Relaxed structures: RbCd4As3

Films of RbCd4As3 with (11-20) faces were cut to different thicknesses. Each has the bulk's composition, and bare surfaces. The in-plane lattice was held at the bulk's, and all atoms relaxed.

The (11-20) surface of RbCd4As3 (R-3m), 4.5 Å film, relaxed in PBEsol:
16
Lattice="12.4979 0.0017 0 -1.5988 7.573 0 0 0 15.2348" pbc="T T F"
Rb 6.249 0.001 6.11
As 3.46 2.346 6.088
As 7.44 5.228 6.088
Cd 0.913 1.78 6.532
Cd 9.986 5.795 6.532
As -0.799 3.786 6.977
Cd 8.453 3.26 7.351
Cd 2.446 4.315 7.351
Cd 3.246 0.528 7.884
Cd 7.653 7.046 7.884
As 0 0 8.258
Cd 10.786 2.008 8.702
Cd 0.113 5.566 8.702
As 8.239 1.442 9.147
Rb 5.45 3.787 9.125
As 2.66 6.133 9.147

The (11-20) surface of RbCd4As3 (R-3m), 6.7 Å film, relaxed in PBEsol:
24
Lattice="12.4979 0.0017 0 -1.5988 7.573 0 0 0 17.4696" pbc="T T F"
Rb 6.249 0.001 6.249
As 3.214 1.888 6.263
As 7.685 5.687 6.263
Cd 0.673 1.442 6.44
As -0.799 3.786 6.434
Cd 10.227 6.133 6.44
Cd 8.786 3.485 7.012
Cd 2.113 4.09 7.012
As 0 0 8.735
Cd 2.92 0.902 8.735
As 8.334 1.56 8.735
Cd 11.013 2.369 8.735
Rb 5.45 3.787 8.735
Cd -0.114 5.206 8.735
As 2.565 6.015 8.735
Cd 7.979 6.673 8.735
Cd 8.786 3.485 10.458
Cd 2.113 4.09 10.458
Cd 0.673 1.442 11.029
As -0.799 3.786 11.035
Cd 10.227 6.133 11.029
Rb 6.249 0.001 11.221
As 3.214 1.888 11.207
As 7.685 5.687 11.207

The (11-20) surface of RbCd4As3 (R-3m), 8.9 Å film, relaxed in PBEsol:
32
Lattice="12.4979 0.0017 0 -1.5988 7.573 0 0 0 19.7043" pbc="T T F"
Rb 6.249 0.001 6.235
As 3.191 1.898 6.199
As 7.708 5.676 6.199
Cd 0.673 1.456 6.564
Cd 10.226 6.118 6.564
As -0.799 3.786 6.765
Cd 8.737 3.521 7.139
Cd 2.162 4.054 7.139
Rb 5.45 3.787 8.506
Cd 3.122 0.823 8.628
Cd 7.778 6.752 8.628
As 0 0 8.78
As 8.178 1.589 8.792
Cd 10.808 2.202 8.813
Cd 0.092 5.372 8.813
As 2.721 5.986 8.792
Cd 0.891 1.586 10.892
As 3.521 2.199 10.912
As -0.799 3.786 10.924
As 7.379 5.375 10.912
Cd 10.008 5.989 10.892
Cd 8.577 2.966 11.076
Cd 2.322 4.609 11.076
Rb 6.249 0.001 11.198
Cd 2.961 0.268 12.565
Cd 7.938 7.307 12.565
As 0 0 12.939
Cd 11.025 2.332 13.14
Cd -0.126 5.243 13.14
As 8.508 1.89 13.505
Rb 5.45 3.787 13.469
As 2.391 5.685 13.505

The (11-20) surface of RbCd4As3 (R-3m), 11.2 Å film, relaxed in PBEsol:
40
Lattice="12.4979 0.0017 0 -1.5988 7.573 0 0 0 21.9391" pbc="T T F"
Rb 6.249 0.001 6.22
As 3.126 1.807 6.239
As 7.773 5.768 6.239
Cd 0.596 1.392 6.597
As -0.799 3.786 6.594
Cd 10.303 6.183 6.597
Cd 8.823 3.569 7.059
Cd 2.076 4.006 7.059
Rb 5.45 3.787 8.479
Cd 3.06 0.785 8.686
As 8.252 1.641 8.712
As 2.648 5.933 8.712
Cd 7.84 6.789 8.686
Cd 10.889 2.288 8.791
Cd 0.01 5.286 8.791
As 0 0 8.964
Rb 6.249 0.001 10.97
Cd 0.98 1.635 10.97
As 3.568 2.116 10.97
Cd 8.458 3.043 10.97
As -0.799 3.786 10.97
Cd 2.441 4.531 10.97
As 7.331 5.458 10.97
Cd 9.919 5.94 10.97
As 0 0 12.975
Cd 10.889 2.288 13.148
Cd 0.01 5.286 13.148
As 8.252 1.641 13.227
As 2.648 5.933 13.227
Cd 3.06 0.785 13.253
Cd 7.84 6.789 13.253
Rb 5.45 3.787 13.46
Cd 8.823 3.569 14.88
Cd 2.076 4.006 14.88
Cd 0.596 1.392 15.342
As -0.799 3.786 15.345
Cd 10.303 6.183 15.342
Rb 6.249 0.001 15.719
As 3.126 1.807 15.7
As 7.773 5.768 15.7
